Relaxed structures: NaAlAsI

Films of NaAlAsI with (110) faces were cut to different thicknesses. Each has the bulk's composition, and bare surfaces. Indices refer to the conventional cell of the ordered crystal (Fmmm). The in-plane lattice was held at the bulk's, and all atoms relaxed.

The (110) surface of NaAlAsI (Fmmm), 5.9 Å film, relaxed in PBE (VASP):
16
Lattice="6.5331 0 0 0 11.7162 0 0 0 18.2212" pbc="T T F"
I 2.616 5.858 6.588
Al 5.503 0 6.844
As 4.896 2.077 7.722
Na 1.713 2.859 7.733
Na 1.713 8.858 7.733
As 4.896 9.64 7.722
I 5.934 5.858 8.965
Al 4.25 0 9.081
Al 3.332 5.858 9.14
I 1.649 0 9.256
Na 5.869 3 10.488
As 2.686 3.782 10.499
As 2.686 7.935 10.499
Na 5.869 8.717 10.488
Al 2.08 5.858 11.377
I 4.967 0 11.633

The (110) surface of NaAlAsI (Fmmm), 8.8 Å film, relaxed in PBE (VASP):
24
Lattice="6.5331 0 0 0 11.7162 0 0 0 21.1539" pbc="T T F"
I 2.783 5.858 6.59
Al 5.029 0 6.695
As 4.626 2.066 7.771
Na 1.776 3.189 7.81
Na 1.776 8.528 7.81
As 4.626 9.65 7.771
I 6.078 5.858 8.489
Al 3.965 0 9.004
Al 3.514 5.858 9.289
I 1.267 0 9.491
Na 6.144 3.479 10.577
As 2.877 3.857 10.577
As 2.877 7.859 10.577
Na 6.144 8.237 10.577
I 4.488 0 11.662
Al 2.241 5.858 11.864
Al 1.79 0 12.15
I 6.21 5.858 12.664
Na 3.978 3.189 13.344
Na 3.978 8.528 13.344
As 1.128 2.066 13.383
As 1.128 9.65 13.383
Al 0.726 0 14.458
I 2.972 5.858 14.564

The (110) surface of NaAlAsI (Fmmm), 11.7 Å film, relaxed in PBE (VASP):
32
Lattice="6.5331 0 0 0 11.7162 0 0 0 24.0866" pbc="T T F"
I 2.863 5.858 6.565
Al 5.061 0 6.712
Na 1.782 3.163 7.741
Na 1.782 8.554 7.741
As 4.627 2.067 7.754
As 4.627 9.65 7.754
I 6.158 5.858 8.664
Al 3.915 0 8.987
Al 3.566 5.858 9.222
I 1.277 0 9.562
As 2.911 3.833 10.522
As 2.911 7.883 10.522
Na 6.347 3.088 10.643
Na 6.347 8.629 10.643
I 4.509 0 11.585
Al 2.199 5.858 11.605
Al 1.728 0 12.482
I 5.951 5.858 12.502
Na 4.113 2.77 13.444
Na 4.113 8.946 13.444
As 1.016 2.025 13.565
As 1.016 9.691 13.565
I 2.65 5.858 14.525
Al 0.361 0 14.865
Al 0.012 5.858 15.099
I 4.302 0 15.423
Na 2.144 2.695 16.346
As 5.833 3.792 16.333
As 5.833 7.925 16.333
Na 2.144 9.021 16.346
Al 5.399 5.858 17.375
I 1.064 0 17.521

The (110) surface of NaAlAsI (Fmmm), 14.7 Å film, relaxed in PBE (VASP):
40
Lattice="6.5331 0 0 0 11.7162 0 0 0 27.0192" pbc="T T F"
I 2.839 5.858 6.553
Al 5.074 0 6.721
As 4.622 2.067 7.762
Na 1.786 3.183 7.753
Na 1.786 8.533 7.753
As 4.622 9.649 7.762
I 6.126 5.858 8.635
Al 3.908 0 8.984
Al 3.531 5.858 9.234
I 1.261 0 9.525
As 2.883 3.837 10.528
As 2.883 7.879 10.528
Na 6.268 3.195 10.585
Na 6.268 8.521 10.585
I 4.478 0 11.607
Al 2.172 5.858 11.645
Al 1.721 0 12.35
I 5.975 5.858 12.591
As 1.05 2.033 13.51
Na 4.316 2.989 13.51
Na 4.316 8.727 13.51
As 1.05 9.683 13.51
I 2.657 5.858 14.429
Al 0.378 0 14.669
I 4.154 0 15.412
Al 6.46 5.858 15.374
Na 2.364 3.195 16.434
Na 2.364 8.521 16.434
As 5.749 3.837 16.491
As 5.749 7.879 16.491
I 0.838 0 17.494
Al 5.101 5.858 17.785
Al 4.724 0 18.036
I 2.506 5.858 18.385
As 4.01 2.067 19.257
Na 0.313 3.183 19.266
Na 0.313 8.533 19.266
As 4.01 9.649 19.257
Al 3.559 0 20.298
I 5.793 5.858 20.466
